Triclinic K4CuP2S8 from first principles

This crystal was built from K4PdP2S8 (P-1) by replacing Pd by Cu.

We optimised the atoms and lattice with plane-wave HSE06 in our DFT code, keeping the symmetry. We then ran G0W0@r2SCAN (VASP) on the result. For comparison we relaxed it with r2SCAN (our DFT code).

Computing times, on virtual CPUs of a shared AMD EPYC server
Method | k-points | One run
HSE06 (our DFT code) | 3×3×2 | 1.8 min on 2 CPUs
r2SCAN (our DFT code) | 4×4×3 | 2.9 min on 2 CPUs
r2SCAN+rVV10 (our DFT code) | 4×4×3 | 1.8 min on 6 CPUs
G0W0@r2SCAN (VASP) | 2×2×1 | not given
One run is the wall time to compute the 15-atom cell from scratch, at fixed geometry with those k-points, plus any analysis of its bands, orbitals and charges, which differs between methods. Semilocal runs correct the energies, forces and stresses of HSE06 (our DFT code) for a coarse k-mesh, and a single run's time leaves them out.

The G0W0@r2SCAN gap is rough, as its basis and k-mesh aren't fully converged. The formation energy's elemental references include orthorhombic P and the S8 molecule. The HSE06 k-mesh is coarse, which can put its gap about 0.05 eV off. The spins were started parallel, and another order may lie lower.

data_K4CuP2S8
_symmetry_space_group_name_H-M 'P-1'
_symmetry_Int_Tables_number 2
_cell_length_a 6.523
_cell_length_b 6.88
_cell_length_c 9.266
_cell_angle_alpha 86.04
_cell_angle_beta 82.29
_cell_angle_gamma 84.4
loop_
_atom_site_label
_atom_site_fract_x
_atom_site_fract_y
_atom_site_fract_z
P1 0.1693 0.2673 0.747
S1 0.1322 0.8037 0.1872
S2 0.7868 0.468 0.1869
S3 0.2442 0.2482 0.5291
S4 0.3206 0.0501 0.8693
K1 0.747 0.2299 0.4869
K2 0.2977 0.3441 0.1414
Cu1 0 0 0

P has 4 S at 2.02 to 2.07 Å.

At 0 K, HSE06 finds no imaginary vibration at the zone centre.

Band gap (eV): HSE06 gives 1.79, G0W0@r2SCAN gives 2.31, r2SCAN gives 0.64
Formation energy (eV/atom): HSE06 gives −0.900, r2SCAN gives −0.967
Spin moment per atom (μB): HSE06 gives 0.07, r2SCAN gives 0.07
Volume per atom (Å³): HSE06 gives 27.30, r2SCAN gives 26.18